Relaxed structures: HfSn2GeO8

In HfSn2GeO8, every Sn atom was replaced by Ti or Zr. Each began in the structure of HfSn2GeO8, and the atoms and the lattice relaxed within its symmetry.

HfTi2GeO8 (Imm2), relaxed in PBE (GPAW):
{"group": "Imm2", "cell": {"a": 6.567, "b": 6.642, "c": 6.074}, "sites": [["Ge", "2a", 0, 0, 0.0029], ["Hf", "2b", 0, 0.5, 0.2498], ["O", "4c", 0.1998, 0.5, 0.9845], ["O", "4c", 0.2026, 0.5, 0.5124], ["O", "4d", 0, 0.187, 0.2436], ["O", "4d", 0, 0.1889, 0.7568], ["Ti", "2a", 0, 0, 0.5008], ["Ti", "2b", 0, 0.5, 0.7522]]}

HfZr2GeO8 (Imm2), relaxed in PBE (GPAW):
{"group": "Imm2", "cell": {"a": 6.769, "b": 6.77, "c": 6.364}, "sites": [["Ge", "2a", 0, 0, 0.0002], ["Hf", "2b", 0, 0.5, 0.2513], ["O", "4c", 0.188, 0, 0.2295], ["O", "4c", 0.188, 0, 0.7701], ["O", "4d", 0, 0.2963, 0.0007], ["O", "4d", 0, 0.3031, 0.4997], ["Zr", "2a", 0, 0, 0.4999], ["Zr", "2b", 0, 0.5, 0.7486]]}

HfTi2GeO8 (Imm2), held on the lattice of HfSn2GeO8, relaxed in PBE (GPAW):
{"group": "Imm2", "cell": {"a": 6.713, "b": 6.747, "c": 6.319}, "sites": [["Ge", "2a", 0, 0, 0.0045], ["Hf", "2b", 0, 0.5, 0.252], ["O", "4c", 0.1964, 0.5, 0.9844], ["O", "4c", 0.199, 0.5, 0.5106], ["O", "4d", 0, 0.1856, 0.2432], ["O", "4d", 0, 0.1857, 0.7549], ["Ti", "2a", 0, 0, 0.5012], ["Ti", "2b", 0, 0.5, 0.7563]]}
